Y4Rh2Co2BC (I4/mmm)

This crystal was derived from Y2RhCoC (P4/mmm) by replacing 50% of the C by B in an ordered pattern.

How was it computed?
r2SCAN: meta-GGA DFT (our DFT code), gave the structure
HSE06: hybrid DFT (our DFT code), relaxed for itself
PBEsol: plane-wave DFT (our DFT code), relaxed for itself

Computing times, on virtual CPUs of a shared AMD EPYC server
Method | k-points | One run
r2SCAN (our DFT code) | 7×7×7 | 2.8 min on 1 CPU
PBEsol (our DFT code) | 7×7×7 | 1.7 min on 1 CPU
mBEEF (VASP) | 7×7×7 | not given
r2SCAN (our DFT code, second run) | 7×7×7 | 96 s on 1 CPU
HSEsol (our DFT code) | 7×7×7 | 2.1 min on 16 CPUs
HSE06 (our DFT code) | 7×7×7 | 2.1 min on 16 CPUs
PBEsol+DMFT (w2dynamics) | 6×6×6 | not given
One run is the wall time to compute the 10-atom cell from scratch, at fixed geometry with those k-points, plus any analysis of its bands, orbitals and charges, which differs between methods. DMFT's k-points and times are for primitive cells, which can have fewer atoms, and one run covers its bands and all the iterations of its loop.

r2SCAN tends to overstate a metal's moments. The formation energy's elemental references include diamond-cubic C. HSE06 tends to make a metal's bands too wide and its moments too large, so a GGA is often nearer to measurement. Bulk Y4Rh2Co2BC was computed with parallel spins. At its relaxed geometry under PBEsol, one antiparallel start ends within 15 meV per magnetic atom, so the true order is left open. That test may not hold for r2SCAN, which finds much larger moments.

Where are the atoms?
data_Y4Rh2Co2BC
_symmetry_space_group_name_H-M 'I4/mmm'
_symmetry_Int_Tables_number 139
_cell_length_a 7.011
_cell_length_b 7.011
_cell_length_c 7.27
_cell_angle_alpha 90
_cell_angle_beta 90
_cell_angle_gamma 90
loop_
_atom_site_label
_atom_site_fract_x
_atom_site_fract_y
_atom_site_fract_z
B1 0 0 0
C1 0 0 0.5
Co1 0 0 0.252
Y1 0.2538 0.2538 0
Rh1 0 0.5 0.25

What is known of its stability?
At 0 K, PBEsol finds it unstable, with imaginary vibration at the zone centre (down to 37i cm⁻¹), though HSE06 finds no imaginary vibration at the zone centre.

What does the calculation predict?
Property | Method and value
Formation energy (eV/atom) | r2SCAN gives −0.410, HSE06 gives −0.422, PBEsol gives −0.344
Spin moment per atom (μB) | r2SCAN gives 0.22, HSE06 gives 0.26, PBEsol gives 0.09
Volume per atom (Å³) | r2SCAN gives 17.87, HSE06 gives 18.00, PBEsol gives 17.25
Bulk modulus (GPa) | r2SCAN gives 112, HSE06 gives 103

It has no band gap in r2SCAN. It has none in HSEsol or HSE06 either. Dynamical mean-field theory (PBEsol+DMFT in w2dynamics; U = 7.3 eV and J = 0.88 eV on Co d; U = 4.5 eV and J = 0.67 eV on Rh d) describes the paramagnet at 600 K. Such results depend on U and J. The paramagnet is a Fermi liquid. It has a mass enhancement of 1.5 and no large unscreened d moment.